Relaxed structures: GaPO2S2

In GaPO2S2, one P atom in 6 was replaced by As or Sb. All runs used one cell of 36 atoms, in which the atoms and the lattice relaxed.

As substituting for P in GaPO2S2 (P1), 1 in 6, relaxed in HSE06:
36
Lattice="-5.0846 6.4627 -4.6037 5.2623 6.2187 -4.9149 1.5128 -8.4092 -4.6606" pbc="T T T"
S 1.295 5.432 -12.303
O 1.198 8.719 -10.692
As 1.994 4.322 -10.607
P -0.991 -0.554 -10.419
O 1.059 2.971 -10.181
Ga 2.339 7.797 -9.527
Ga 1.599 -2.067 -9.391
Ga -0.582 2.84 -9.362
S 4.009 0.681 -9.055
S -0.456 10.616 -9.04
S 1.778 5.703 -8.949
S -1.225 0.753 -8.847
S 4.323 3.885 -7.613
S 2.057 8.899 -7.552
S 1.426 -0.949 -7.405
S -0.819 3.994 -7.392
O 4.056 7.202 -6.146
P 4.857 2.804 -5.979
P 2.645 7.771 -5.965
O 3.392 -2.609 -5.896
O -1.697 -2.492 -5.88
O 1.116 2.317 -5.881
O -1.093 7.276 -5.851
P 1.97 -2.058 -5.786
P -0.291 2.905 -5.763
O 3.913 1.644 -5.628
O 1.698 6.614 -5.612
O -3.487 6.707 -5.47
O 1.031 -3.225 -5.448
O -1.269 1.767 -5.422
Ga 5.195 6.24 -5.008
Ga 2.293 1.38 -4.759
Ga -0.648 -3.446 -4.684
S 1.746 -0.724 -4.229
S -0.471 4.238 -4.202
S 2.097 2.515 -2.78

As substituting for P in GaPO2S2 (P1), 1 in 6, relaxed in PBEsol:
36
Lattice="-5.0359 6.3503 -4.5757 5.2066 6.1535 -4.8189 1.4338 -8.2735 -4.5764" pbc="T T T"
S 1.129 5.414 -12.121
O 1.203 8.63 -10.617
As 1.928 4.269 -10.463
P -1.045 -0.534 -10.27
O 1.047 2.859 -10.018
Ga 2.283 7.701 -9.387
Ga 1.516 -2.016 -9.232
Ga -0.617 2.805 -9.218
S 3.919 0.679 -8.861
S -0.495 10.461 -8.88
S 1.695 5.631 -8.771
S -1.299 0.741 -8.667
S 4.184 3.895 -7.478
S 1.958 8.825 -7.434
S 1.321 -0.864 -7.276
S -0.894 3.993 -7.281
O 4.052 7.127 -6.135
O -1.681 -2.447 -5.885
O 1.127 2.325 -5.85
P 4.788 2.789 -5.876
P 2.622 7.665 -5.893
O 3.364 -2.524 -5.843
O -1.041 7.198 -5.841
P 1.918 -2.006 -5.69
P -0.306 2.873 -5.684
O 3.893 1.573 -5.519
O 1.719 6.457 -5.528
O 1.02 -3.226 -5.359
O -3.417 6.535 -5.404
O -1.24 1.679 -5.346
Ga 5.128 6.183 -4.909
Ga 2.246 1.381 -4.662
Ga -0.686 -3.389 -4.62
S 1.666 -0.705 -4.102
S -0.513 4.176 -4.092
S 2.007 2.542 -2.71

As substituting for P in GaPO2S2 (P1), 1 in 6, relaxed in r2SCAN:
36
Lattice="-5.023 6.4217 -4.627 5.2028 6.2196 -4.8876 1.4417 -8.3374 -4.6001" pbc="T T T"
S 1.18 5.455 -12.248
O 1.205 8.737 -10.707
As 1.935 4.335 -10.572
P -1.023 -0.518 -10.362
O 1.048 2.947 -10.125
Ga 2.29 7.792 -9.504
Ga 1.536 -2.019 -9.319
Ga -0.601 2.848 -9.314
S 3.897 0.733 -8.99
S -0.488 10.597 -9.029
S 1.693 5.72 -8.911
S -1.277 0.782 -8.782
S 4.198 3.91 -7.566
S 1.971 8.882 -7.533
S -0.863 4.004 -7.355
S 1.352 -0.897 -7.343
O 4.045 7.219 -6.171
P 2.618 7.753 -5.966
O 3.359 -2.542 -5.857
O -1.679 -2.445 -5.892
O 1.127 2.354 -5.874
P 4.785 2.828 -5.947
O -1.038 7.271 -5.874
P 1.923 -2.016 -5.737
P -0.297 2.908 -5.74
O 3.884 1.632 -5.582
O 1.715 6.56 -5.595
O -3.415 6.638 -5.469
O 1.013 -3.213 -5.399
O -1.241 1.736 -5.395
Ga 5.129 6.246 -4.985
Ga -0.679 -3.41 -4.659
Ga 2.256 1.398 -4.717
S 1.674 -0.688 -4.174
S -0.505 4.237 -4.173
S 2.036 2.53 -2.745

Sb substituting for P in GaPO2S2 (P1), 1 in 6, relaxed in HSE06:
36
Lattice="-5.129 6.5057 -4.6352 5.292 6.2531 -4.9401 1.5254 -8.4678 -4.6954" pbc="T T T"
S 1.171 5.503 -12.528
Sb 2.003 4.362 -10.702
O 1.165 8.81 -10.732
O 1.041 2.838 -10.165
Ga 2.305 7.924 -9.537
Ga 1.604 -2.095 -9.436
Ga -0.594 2.763 -9.373
S -0.54 10.737 -9.16
S 4.031 0.701 -9.139
S -1.295 0.685 -8.899
S 1.738 5.847 -8.924
S 4.386 3.895 -7.702
S 2.006 9.041 -7.584
S 1.512 -1 -7.428
S -0.817 3.957 -7.416
O 4.001 7.281 -6.268
P 4.863 2.845 -6.031
P 2.603 7.869 -6.03
O 3.496 -2.644 -5.889
O -1.539 -2.531 -5.948
O 1.085 2.268 -5.876
P 2.069 -2.1 -5.8
P -0.304 2.897 -5.764
O -1.16 7.259 -5.833
P -2.558 7.871 -5.791
O 3.911 1.691 -5.687
O 1.651 6.719 -5.673
O -3.588 6.749 -5.571
O 1.152 -3.279 -5.441
O -1.32 1.799 -5.4
Ga 5.146 6.31 -5.144
Ga 2.317 1.374 -4.778
Ga -0.552 -3.487 -4.734
S 1.834 -0.75 -4.255
S -0.425 4.253 -4.213
S 2.185 2.516 -2.793

Sb substituting for P in GaPO2S2 (P1), 1 in 6, relaxed in PBEsol:
36
Lattice="-5.0736 6.3791 -4.6186 5.2268 6.1925 -4.8281 1.417 -8.3185 -4.5993" pbc="T T T"
S 0.907 5.493 -12.35
O 1.162 8.722 -10.669
Sb 1.907 4.291 -10.594
P -1.113 -0.564 -10.307
O 1.022 2.712 -9.99
Ga 2.226 7.81 -9.409
Ga 1.493 -2.038 -9.243
Ga -0.628 2.726 -9.201
S 3.922 0.705 -8.95
S -0.588 10.581 -9.004
S 1.636 5.757 -8.77
S -1.394 0.681 -8.686
S 4.2 3.906 -7.556
S 1.866 8.945 -7.475
S 1.414 -0.895 -7.27
S -0.878 3.969 -7.288
O 3.981 7.201 -6.287
O -1.528 -2.498 -5.981
P 2.564 7.748 -5.979
P 4.776 2.837 -5.918
O 3.462 -2.548 -5.794
O 1.097 2.286 -5.817
O -1.103 7.18 -5.803
P 2.012 -2.034 -5.673
P -0.323 2.872 -5.666
O 3.886 1.622 -5.552
O 1.669 6.547 -5.586
O -3.52 6.576 -5.493
O 1.132 -3.265 -5.334
O -1.295 1.71 -5.323
Ga 5.048 6.269 -5.045
Ga -0.607 -3.416 -4.679
Ga 2.266 1.383 -4.648
S 1.738 -0.72 -4.095
S -0.49 4.19 -4.078
S 2.092 2.559 -2.694

Sb substituting for P in GaPO2S2 (P1), 1 in 6, relaxed in r2SCAN:
36
Lattice="-5.0658 6.4599 -4.663 5.2261 6.2554 -4.9041 1.4424 -8.3914 -4.6291" pbc="T T T"
S 1.009 5.529 -12.474
O 1.165 8.835 -10.758
Sb 1.922 4.365 -10.684
P -1.073 -0.559 -10.41
O 1.027 2.802 -10.101
Ga 2.235 7.915 -9.522
Ga 1.534 -2.049 -9.343
Ga -0.61 2.764 -9.303
S -0.583 10.721 -9.156
S 3.899 0.764 -9.081
S 1.628 5.86 -8.903
S -1.349 0.71 -8.809
S 4.233 3.923 -7.655
S 1.885 9.015 -7.571
S -0.85 3.971 -7.364
S 1.459 -0.938 -7.349
O 3.979 7.306 -6.31
O -1.525 -2.483 -5.976
P 4.78 2.874 -6.001
P 2.562 7.85 -6.042
O 3.464 -2.581 -5.822
O 1.094 2.303 -5.849
O -1.103 7.245 -5.841
P 2.026 -2.054 -5.732
P -0.312 2.899 -5.725
O 1.667 6.659 -5.653
O 3.879 1.68 -5.632
O -3.521 6.682 -5.564
O 1.13 -3.258 -5.385
O -1.298 1.765 -5.367
Ga 5.058 6.327 -5.126
Ga -0.593 -3.443 -4.719
Ga 2.283 1.393 -4.716
S 1.763 -0.712 -4.178
S -0.467 4.248 -4.164
S 2.134 2.539 -2.74
